Relaxed structures: Ni3RuSi8

One point defect at a time was put into Ni3RuSi8: Si vacancy; Ni vacancy. The perfect cell has 24 atoms. Its lattice was held, and the atoms relaxed.

A neutral Si vacancy in Ni3RuSi8 (Pm-3m), 24-atom cell, relaxed in PBEsol:
{"group": "R3m", "cell": {"a": 7.699, "c": 18.858}, "sites": [["Ni", "9b", 0.0018, 0.5009, 0.5], ["Ni", "9b", 0.1687, 0.3374, 0.3329], ["Ru", "3a", 0, 0, 0.0011], ["Ru", "3a", 0, 0, 0.5004], ["Si", "3a", 0, 0, 0.1273], ["Si", "3a", 0, 0, 0.6248], ["Si", "3a", 0, 0, 0.8733], ["Si", "9b", 0.0072, 0.5036, 0.3758], ["Si", "9b", 0.0088, 0.5044, 0.876], ["Si", "9b", 0.1693, 0.3386, 0.4568], ["Si", "9b", 0.1721, 0.3442, 0.9586]]}

A neutral Ni vacancy in Ni3RuSi8 (Pm-3m), 24-atom cell, relaxed in PBEsol:
{"group": "I-42m", "cell": {"a": 7.699, "c": 10.887}, "sites": [["Ni", "2b", 0, 0, 0.5], ["Ni", "8i", 0.2249, 0.2249, 0.7596], ["Ru", "4c", 0, 0.5, 0], ["Si", "16j", 0.0121, 0.2459, 0.3712], ["Si", "16j", 0.023, 0.2436, 0.1264]]}
